Relaxed structures: Na2LaO6I

In Na2LaO6I, one La atom in 7 was replaced by Ba or Gd. All runs used one cell of 70 atoms, in which the atoms and the lattice relaxed.

Na2LaO6I (R-3), relaxed in PBEsol:
{"group": "R-3", "cell": {"a": 5.822, "c": 14.136}, "sites": [["I", "3b", 0, 0, 0.5], ["La", "3a", 0, 0, 0], ["Na", "6c", 0, 0, 0.2664], ["O", "18f", 0.0468, 0.7617, 0.5779]]}

Ba substituting for La in Na2LaO6I (R-3), 1 in 7, spin-polarized, relaxed in PBEsol:
{"group": "R-3", "cell": {"a": 15.117, "c": 14.301}, "sites": [["Ba", "3a", 0, 0, 0], ["I", "3b", 0, 0, 0.5], ["I", "18f", 0.0462, 0.2403, 0.1752], ["La", "18f", 0.0611, 0.2491, 0.6571], ["Na", "6c", 0, 0, 0.2787], ["Na", "18f", 0.0515, 0.2326, 0.8949], ["Na", "18f", 0.0635, 0.2469, 0.4071], ["O", "18f", 0.0087, 0.3024, 0.2721], ["O", "18f", 0.0136, 0.9075, 0.4217], ["O", "18f", 0.0361, 0.6049, 0.5635], ["O", "18f", 0.0401, 0.5637, 0.2011], ["O", "18f", 0.0509, 0.8897, 0.7767], ["O", "18f", 0.0839, 0.1858, 0.0752], ["O", "18f", 0.091, 0.5727, 0.9205]]}

Gd substituting for La in Na2LaO6I (R-3), 1 in 7, spin-polarized, relaxed in PBEsol:
{"group": "R-3", "cell": {"a": 15.354, "c": 14.107}, "sites": [["Gd", "3a", 0, 0, 0], ["I", "3b", 0, 0, 0.5], ["I", "18f", 0.0465, 0.8109, 0.1651], ["La", "18f", 0.0474, 0.8093, 0.6661], ["Na", "6c", 0, 0, 0.2595], ["Na", "18f", 0.0456, 0.81, 0.9314], ["Na", "18f", 0.0464, 0.8079, 0.3994], ["O", "18f", 0.0072, 0.6377, 0.9101], ["O", "18f", 0.0095, 0.4668, 0.2483], ["O", "18f", 0.0223, 0.1099, 0.4224], ["O", "18f", 0.0401, 0.169, 0.7541], ["O", "18f", 0.0546, 0.4514, 0.5774], ["O", "18f", 0.0635, 0.9198, 0.0877], ["O", "18f", 0.076, 0.5088, 0.9071]]}
